Relaxed structures: SrFe2ZrO6

Hydrostatic pressure was applied to SrFe2ZrO6. The atoms and the lattice relaxed at each pressure.

SrFe2ZrO6 (P4/mmm), at 3 GPa, spin-polarized, relaxed in LDA (VASP):
{"group": "P4/mmm", "cell": {"a": 3.643, "c": 7.339}, "sites": [["Fe", "2g", 0, 0, 0.2515], ["O", "1a", 0, 0, 0], ["O", "1b", 0, 0, 0.5], ["O", "4i", 0, 0.5, 0.2098], ["Sr", "1d", 0.5, 0.5, 0.5], ["Zr", "1c", 0.5, 0.5, 0]]}

SrFe2ZrO6 (P4/mmm), at 6 GPa, spin-polarized, relaxed in LDA (VASP):
{"group": "P4/mmm", "cell": {"a": 3.628, "c": 7.31}, "sites": [["Fe", "2g", 0, 0, 0.2519], ["O", "1a", 0, 0, 0], ["O", "1b", 0, 0, 0.5], ["O", "4i", 0, 0.5, 0.21], ["Sr", "1d", 0.5, 0.5, 0.5], ["Zr", "1c", 0.5, 0.5, 0]]}

SrFe2ZrO6 (P4/mmm), at 9 GPa, spin-polarized, relaxed in LDA (VASP):
{"group": "P4/mmm", "cell": {"a": 3.613, "c": 7.279}, "sites": [["Fe", "2g", 0, 0, 0.2521], ["O", "1a", 0, 0, 0], ["O", "1b", 0, 0, 0.5], ["O", "4i", 0, 0.5, 0.2101], ["Sr", "1d", 0.5, 0.5, 0.5], ["Zr", "1c", 0.5, 0.5, 0]]}
